Relaxed structures: Ti2Rh2Co3Ni

A uniaxial stress strained Ti2Rh2Co3Ni along [001]. Positive strain is tensile. Indices refer to the conventional cell of the ordered crystal (Fmmm). On the tetragonal axes of the simpler crystal in which Ni and Co aren't told apart, [001] is of the type <001>. The atoms and the rest of the lattice relaxed, so that the only stress is the imposed one.

Ti2Rh2Co3Ni (Fmmm), relaxed in HSE06:
{"group": "Fmmm", "cell": {"a": 7.184, "b": 7.268, "c": 7.381}, "sites": [["Co", "4a", 0, 0, 0], ["Co", "8e", 0.25, 0.25, 0], ["Ni", "4b", 0, 0, 0.5], ["Rh", "8d", 0.25, 0, 0.25], ["Ti", "8c", 0, 0.25, 0.25]]}

Ti2Rh2Co3Ni (Fmmm), -1.2% uniaxial strain along [001], relaxed in r2SCAN:
{"group": "Fmmm", "cell": {"a": 7.252, "b": 7.275, "c": 7.338}, "sites": [["Co", "4a", 0, 0, 0], ["Co", "8d", 0.25, 0, 0.25], ["Ni", "4b", 0, 0, 0.5], ["Rh", "8e", 0.25, 0.25, 0], ["Ti", "8c", 0, 0.25, 0.25]]}

Ti2Rh2Co3Ni (Fmmm), -1.2% uniaxial strain along [001], relaxed in PBEsol:
{"group": "Fmmm", "cell": {"a": 7.216, "b": 7.242, "c": 7.309}, "sites": [["Co", "4a", 0, 0, 0], ["Co", "8c", 0, 0.25, 0.25], ["Ni", "4b", 0, 0, 0.5], ["Rh", "8e", 0.25, 0.25, 0], ["Ti", "8d", 0.25, 0, 0.25]]}

Ti2Rh2Co3Ni (Fmmm), -1.2% uniaxial strain along [001], relaxed in HISS:
{"group": "Fmmm", "cell": {"a": 7.191, "b": 7.258, "c": 7.272}, "sites": [["Co", "4a", 0, 0, 0], ["Co", "8e", 0.25, 0.25, 0], ["Ni", "4b", 0, 0, 0.5], ["Rh", "8d", 0.25, 0, 0.25], ["Ti", "8c", 0, 0.25, 0.25]]}

Ti2Rh2Co3Ni (Fmmm), +1.2% uniaxial strain along [001], relaxed in r2SCAN:
{"group": "Fmmm", "cell": {"a": 7.184, "b": 7.293, "c": 7.451}, "sites": [["Co", "4a", 0, 0, 0], ["Co", "8e", 0.25, 0.25, 0], ["Ni", "4b", 0, 0, 0.5], ["Rh", "8d", 0.25, 0, 0.25], ["Ti", "8c", 0, 0.25, 0.25]]}

Ti2Rh2Co3Ni (Fmmm), +1.2% uniaxial strain along [001], relaxed in PBEsol:
{"group": "Fmmm", "cell": {"a": 7.176, "b": 7.259, "c": 7.391}, "sites": [["Co", "4a", 0, 0, 0], ["Co", "8e", 0.25, 0.25, 0], ["Ni", "4b", 0, 0, 0.5], ["Rh", "8d", 0.25, 0, 0.25], ["Ti", "8c", 0, 0.25, 0.25]]}

Ti2Rh2Co3Ni (Fmmm), +1.2% uniaxial strain along [001], relaxed in HISS:
{"group": "Fmmm", "cell": {"a": 7.136, "b": 7.207, "c": 7.449}, "sites": [["Co", "4a", 0, 0, 0], ["Co", "8e", 0.25, 0.25, 0], ["Ni", "4b", 0, 0, 0.5], ["Rh", "8d", 0.25, 0, 0.25], ["Ti", "8c", 0, 0.25, 0.25]]}

Ti2Rh2Co3Ni (Fmmm), +2.4% uniaxial strain along [001], relaxed in r2SCAN:
{"group": "Fmmm", "cell": {"a": 7.155, "b": 7.271, "c": 7.54}, "sites": [["Co", "4a", 0, 0, 0], ["Co", "8e", 0.25, 0.25, 0], ["Ni", "4b", 0, 0, 0.5], ["Rh", "8d", 0.25, 0, 0.25], ["Ti", "8c", 0, 0.25, 0.25]]}

Ti2Rh2Co3Ni (Fmmm), +2.4% uniaxial strain along [001], relaxed in PBEsol:
{"group": "Fmmm", "cell": {"a": 7.144, "b": 7.238, "c": 7.479}, "sites": [["Co", "4a", 0, 0, 0], ["Co", "8e", 0.25, 0.25, 0], ["Ni", "4b", 0, 0, 0.5], ["Rh", "8d", 0.25, 0, 0.25], ["Ti", "8c", 0, 0.25, 0.25]]}

Ti2Rh2Co3Ni (Fmmm), +2.4% uniaxial strain along [001], relaxed in HSE06:
{"group": "Fmmm", "cell": {"a": 7.124, "b": 7.23, "c": 7.557}, "sites": [["Co", "4a", 0, 0, 0], ["Co", "8e", 0.25, 0.25, 0], ["Ni", "4b", 0, 0, 0.5], ["Rh", "8d", 0.25, 0, 0.25], ["Ti", "8c", 0, 0.25, 0.25]]}

Ti2Rh2Co3Ni (Fmmm), +2.4% uniaxial strain along [001], relaxed in HISS:
{"group": "Fmmm", "cell": {"a": 7.108, "b": 7.187, "c": 7.537}, "sites": [["Co", "4a", 0, 0, 0], ["Co", "8e", 0.25, 0.25, 0], ["Ni", "4b", 0, 0, 0.5], ["Rh", "8d", 0.25, 0, 0.25], ["Ti", "8c", 0, 0.25, 0.25]]}

Ti2Rh2Co3Ni (Fmmm), +2.4% uniaxial strain along [001], other dimensions held, relaxed in r2SCAN:
{"group": "Fmmm", "cell": {"a": 7.217, "b": 7.315, "c": 7.54}, "sites": [["Co", "4a", 0, 0, 0], ["Co", "8e", 0.25, 0.25, 0], ["Ni", "4b", 0, 0, 0.5], ["Rh", "8d", 0.25, 0, 0.25], ["Ti", "8c", 0, 0.25, 0.25]]}

Ti2Rh2Co3Ni (Fmmm), +2.4% uniaxial strain along [001], other dimensions held, relaxed in PBEsol:
{"group": "Fmmm", "cell": {"a": 7.208, "b": 7.283, "c": 7.479}, "sites": [["Co", "4a", 0, 0, 0], ["Co", "8e", 0.25, 0.25, 0], ["Ni", "4b", 0, 0, 0.5], ["Rh", "8d", 0.25, 0, 0.25], ["Ti", "8c", 0, 0.25, 0.25]]}

Ti2Rh2Co3Ni (Fmmm), +2.4% uniaxial strain along [001], other dimensions held, relaxed in HISS:
{"group": "Fmmm", "cell": {"a": 7.163, "b": 7.23, "c": 7.537}, "sites": [["Co", "4a", 0, 0, 0], ["Co", "8e", 0.25, 0.25, 0], ["Ni", "4b", 0, 0, 0.5], ["Rh", "8d", 0.25, 0, 0.25], ["Ti", "8c", 0, 0.25, 0.25]]}
